Relaxed structures: MgAg6Zn

In MgAg6Zn, every Ag atom was replaced by Li, Cu, Au or Hg. Each began in the structure of MgAg6Zn, and the atoms and the lattice relaxed within its symmetry.

MgAg6Zn (P4/mmm), relaxed in LDA (SIESTA):
{"group": "P4/mmm", "cell": {"a": 4.014, "c": 7.879}, "sites": [["Ag", "1c", 0.5, 0.5, 0], ["Ag", "1d", 0.5, 0.5, 0.5], ["Ag", "4i", 0, 0.5, 0.2438], ["Mg", "1b", 0, 0, 0.5], ["Zn", "1a", 0, 0, 0]]}

MgLi6Zn (P4/mmm), relaxed in PBEsol (VASP):
{"group": "P4/mmm", "cell": {"a": 4.673, "c": 6.512}, "sites": [["Li", "1c", 0.5, 0.5, 0], ["Li", "1d", 0.5, 0.5, 0.5], ["Li", "4i", 0, 0.5, 0.2265], ["Mg", "1b", 0, 0, 0.5], ["Zn", "1a", 0, 0, 0]]}

MgLi6Zn (P4/mmm), relaxed in LDA (SIESTA) (doubtful: it relaxed to a cell whose proportions differ from the given one's by over 8%):
{"group": "P4/mmm", "cell": {"a": 4.479, "c": 6.56}, "sites": [["Li", "1c", 0.5, 0.5, 0], ["Li", "1d", 0.5, 0.5, 0.5], ["Li", "4i", 0, 0.5, 0.2235], ["Mg", "1b", 0, 0, 0.5], ["Zn", "1a", 0, 0, 0]]}

MgCu6Zn (P4/mmm), relaxed in PBEsol (VASP):
{"group": "P4/mmm", "cell": {"a": 3.699, "c": 7.206}, "sites": [["Cu", "1c", 0.5, 0.5, 0], ["Cu", "1d", 0.5, 0.5, 0.5], ["Cu", "4i", 0, 0.5, 0.2411], ["Mg", "1b", 0, 0, 0.5], ["Zn", "1a", 0, 0, 0]]}

MgCu6Zn (P4/mmm), relaxed in LDA (SIESTA):
{"group": "P4/mmm", "cell": {"a": 3.629, "c": 7.101}, "sites": [["Cu", "1c", 0.5, 0.5, 0], ["Cu", "1d", 0.5, 0.5, 0.5], ["Cu", "4i", 0, 0.5, 0.2417], ["Mg", "1b", 0, 0, 0.5], ["Zn", "1a", 0, 0, 0]]}

MgAu6Zn (P4/mmm), relaxed in PBEsol (VASP):
{"group": "P4/mmm", "cell": {"a": 4.08, "c": 7.952}, "sites": [["Au", "1c", 0.5, 0.5, 0], ["Au", "1d", 0.5, 0.5, 0.5], ["Au", "4i", 0, 0.5, 0.2468], ["Mg", "1b", 0, 0, 0.5], ["Zn", "1a", 0, 0, 0]]}

MgAu6Zn (P4/mmm), relaxed in LDA (SIESTA):
{"group": "P4/mmm", "cell": {"a": 4.062, "c": 7.882}, "sites": [["Au", "1c", 0.5, 0.5, 0], ["Au", "1d", 0.5, 0.5, 0.5], ["Au", "4i", 0, 0.5, 0.2462], ["Mg", "1b", 0, 0, 0.5], ["Zn", "1a", 0, 0, 0]]}

MgLi6Zn (P4/mmm), held on the lattice of MgAg6Zn, relaxed in r2SCAN (VASP):
{"group": "P4/mmm", "cell": {"a": 4.114, "c": 8.011}, "sites": [["Li", "1c", 0.5, 0.5, 0], ["Li", "1d", 0.5, 0.5, 0.5], ["Li", "4i", 0, 0.5, 0.2298], ["Mg", "1b", 0, 0, 0.5], ["Zn", "1a", 0, 0, 0]]}

MgLi6Zn (P4/mmm), held on the lattice of MgAg6Zn, relaxed in PBEsol (VASP):
{"group": "P4/mmm", "cell": {"a": 4.074, "c": 7.922}, "sites": [["Li", "1c", 0.5, 0.5, 0], ["Li", "1d", 0.5, 0.5, 0.5], ["Li", "4i", 0, 0.5, 0.229], ["Mg", "1b", 0, 0, 0.5], ["Zn", "1a", 0, 0, 0]]}

MgLi6Zn (P4/mmm), held on the lattice of MgAg6Zn, relaxed in LDA (SIESTA):
{"group": "P4/mmm", "cell": {"a": 4.022, "c": 7.854}, "sites": [["Li", "1c", 0.5, 0.5, 0], ["Li", "1d", 0.5, 0.5, 0.5], ["Li", "4i", 0, 0.5, 0.227], ["Mg", "1b", 0, 0, 0.5], ["Zn", "1a", 0, 0, 0]]}
